Relaxed structures: Fe2SiO4

Biaxial strain was applied to Fe2SiO4 in the (001) plane. Positive strain is tensile. The atoms and the rest of the lattice relaxed, so that the only stress is the imposed one.

Fe2SiO4 (Fd-3m), -3% biaxial strain in the (001) plane, spin-polarized, relaxed in PBE (VASP):
{"group": "I4_1/amd", "origin": 2, "cell": {"a": 5.661, "c": 8.501}, "sites": [["Fe", "8d", 0, 0, 0.5], ["O", "16h", 0, 0.0177, 0.7578], ["Si", "4a", 0, 0.25, 0.875]]}

Fe2SiO4 (Fd-3m), -1.5% biaxial strain in the (001) plane, spin-polarized, relaxed in PBE (VASP):
{"group": "I4_1/amd", "origin": 2, "cell": {"a": 5.748, "c": 8.374}, "sites": [["Fe", "8d", 0, 0, 0.5], ["O", "16h", 0, 0.0174, 0.7583], ["Si", "4a", 0, 0.25, 0.875]]}

Fe2SiO4 (Fd-3m), +1.5% biaxial strain in the (001) plane, spin-polarized, relaxed in PBE (VASP):
{"group": "I4_1/amd", "origin": 2, "cell": {"a": 5.923, "c": 8.139}, "sites": [["Fe", "8d", 0, 0, 0.5], ["O", "16h", 0, 0.0179, 0.7589], ["Si", "4a", 0, 0.25, 0.875]]}

Fe2SiO4 (Fd-3m), +3% biaxial strain in the (001) plane, spin-polarized, relaxed in PBE (VASP):
{"group": "I4_1/amd", "origin": 2, "cell": {"a": 6.011, "c": 8.032}, "sites": [["Fe", "8d", 0, 0, 0.5], ["O", "16h", 0, 0.0191, 0.7589], ["Si", "4a", 0, 0.25, 0.875]]}

Fe2SiO4 (Fd-3m), +3% biaxial strain in the (001) plane, other dimensions held, spin-polarized, relaxed in PBE (VASP):
{"group": "I4_1/amd", "origin": 2, "cell": {"a": 6.011, "c": 8.253}, "sites": [["Fe", "8d", 0, 0, 0.5], ["O", "16h", 0, 0.02, 0.7587], ["Si", "4a", 0, 0.25, 0.875]]}
